Fe2AlSn (Fm-3m)

This crystal was built from FeAl (Pm-3m) by making a 1 + 1 superlattice of Al and Sn (111) planes.

How was it computed?
PBEsol: plane-wave DFT (our DFT code), gave the structure
HSE06: hybrid DFT (our DFT code), relaxed for itself
PET-OMat-S: machine-learned potential, relaxed for itself
r2SCAN: meta-GGA DFT (our DFT code), relaxed for itself

Computing times, on virtual CPUs of a shared AMD EPYC server
Method | k-points | One run
PBEsol (our DFT code) | 12×12×12 | 43 s on 1 CPU
r2SCAN (our DFT code) | 12×12×12 | 26 s on 1 CPU
HSE06 (our DFT code) | 11×11×11 | 1.8 min on 12 CPUs
RPA@PBEsol (VASP) | n/a | not given
PET-OMat-S | n/a | under 1 s on 1 CPU
PBEsol+DMFT (w2dynamics) | 18×18×18 | not given
One run is the wall time to compute the 4-atom cell from scratch, at fixed geometry with those k-points, plus any analysis of its bands, orbitals and charges, which differs between methods. The RPA's time for a cell covers about twenty starts of its program, on the primitive cell and several k-meshes, which count as one run. DMFT's k-points and times are for primitive cells, which can have fewer atoms, and one run covers its bands and all the iterations of its loop.

HSE06 tends to make a metal's bands too wide and its moments too large, so a GGA is often nearer to measurement. The density of states is a broadened average over interpolated bands, and can be 20% or more from the value at the Fermi level itself. The spins were started parallel, and another order may lie lower.

What does the calculation predict?
Property | Method and value
Formation energy (eV/atom) | PBEsol gives −0.085, PET-OMat-S gives −0.010
Spin moment per atom (μB) | PBEsol gives 0.08, HSE06 gives 1.15, r2SCAN gives 0.97
Volume per atom (Å³) | PBEsol gives 12.97, PET-OMat-S gives 13.46
Bulk modulus (GPa) | PBEsol gives 187, PET-OMat-S gives 149
Density of states within 0.4 eV of E_F (states/eV per atom) | PBEsol gives 1.06, HSE06 gives 0.74, r2SCAN gives 1.08
Shear modulus (GPa) | PBEsol gives 97, PET-OMat-S gives 77
Debye temperature from elasticity (K) | PBEsol gives 484, PET-OMat-S gives 435

It has no band gap in PBEsol, and the states at the Fermi level are mainly Fe d. It has none in HSE06 either. Dynamical mean-field theory (PBEsol+DMFT in w2dynamics; U = 6.6 eV and J = 0.82 eV on Fe d) describes the paramagnet at 600 K. Such results depend on U and J. The paramagnet is a Fermi liquid. It has a mass enhancement of 1.5 and no large unscreened d moment.

What is known of its stability?
At 0 K, PBEsol finds no imaginary vibration at the zone centre, though r2SCAN finds it unstable against strain. The RPA's numerical error is about 5 meV per atom in a crystal with a clear gap and 15 in one without (40 in a magnetic metal), or at times three times that, so it doesn't resolve smaller differences. Its formation energies count from magnetic elements whose own energies can be 0.1 to 0.2 eV per atom off. In RPA@PBEsol (VASP), at the PBEsol geometry and so with some strain energy, this crystal's formation energy from the elements is 0.016 eV/atom.

Where are the atoms?
Cubic, Fm-3m (No. 225), with a = 5.920 Å
Sn 4b (0, 0, 1/2)
Al 4a (0, 0, 0)
Fe 8c (1/4, 1/4, 1/4)